FeNO4 (C2)

FeNO4 was built from FePO4 (I-4) by replacing P by N.

How was it computed?
The geometry is from PBEsol (VASP, 520 eV cutoff) under symmetry constraints. Single-point runs followed with the hybrid HSE06 (VASP). Values from the machine-learned potential PET-OMat-S follow a separate relaxation.

Computing times, on virtual CPUs of a shared Intel Xeon server
Method | k-points | One run
PBEsol (VASP) | 5×5×4 | not given
r2SCAN (GPAW) | 5×5×4 | 8.4 min on 8 CPUs
mBEEF (VASP) | 5×5×4 | not given
LC-ωPBE (VASP) | 3×3×2 | not given
HSE06 (VASP) | 3×3×2 | not given
PET-OMat-S | n/a | under 1 s on 1 CPU
PBEsol+DMFT (w2dynamics) | 10×10×10 | not given
One run is the wall time to compute the 12-atom cell from scratch, at fixed geometry with those k-points, plus any analysis of its bands, orbitals and charges, which differs between methods. DMFT's k-points and times are for primitive cells, which can have fewer atoms, and one run covers its bands and all the iterations of its loop.

The relaxed crystal lies within 0.1 Å of the higher symmetry I-4. In a test of crystals so near a higher symmetry, about one in twenty had stopped over 1 meV per atom short of its minimum. Bulk FeNO4 was computed with one antiparallel order, which can lower its symmetry. At its relaxed geometry under PBEsol, the parallel order ends about 45 meV per magnetic atom higher, and no other order was tried.

What does the calculation predict?
Property | Method and value
Band gap (eV) | PBEsol gives 0.56, HSE06 gives 3.47
Formation energy (eV/atom) | PBEsol gives −0.402
Volume per atom (Å³) | PBEsol gives 11.96, PET-OMat-S gives 12.57
Bulk modulus (GPa) | PET-OMat-S gives 40

In PBEsol the gap is direct in this ordered cell; the valence edge is mainly O p and Fe d; the conduction edge is mainly Fe d. LC-ωPBE typically makes a semiconductor's gap 4.5 eV too wide. The hybrid LC-ωPBE in the program VASP disagrees on the band gap, giving 9.05 eV. Dynamical mean-field theory (PBEsol+DMFT in w2dynamics; U = 7.2 eV and J = 0.82 eV on Fe d; a static U of 6 eV on N p and 8 eV on O p) describes the paramagnet at 600 K. Such results depend on U and J, and a gap is typically 0.6 eV off. The paramagnet is an insulator, whose states are 37% Fe d just below the gap and 90% just above. It has a gap of about 4.6 eV and unscreened d moments of up to 4.7 μB.

What is known of its stability?
At 0 K, PET-OMat-S finds no imaginary vibration in a supercell of 48 atoms.

Where are the atoms?
The crystal is monoclinic (C2). Its primitive cell in extended XYZ format, in Å:
12
Lattice="-2.3303 2.3141 3.3341 2.3303 -2.3141 3.3341 4.652 4.6197 0" pbc="T T T"
O -0.846 1.551 4.228
O 1.562 0.84 2.436
O 0.841 3.074 4.227
O 0.765 1.47 5.769
O 3.811 1.546 4.227
O 3.887 3.15 5.769
O 5.498 3.069 4.228
O 3.09 3.78 2.436
N -0.002 2.312 4.998
N 4.654 2.307 4.998
Fe 0 0 0.012
Fe 2.326 2.31 3.348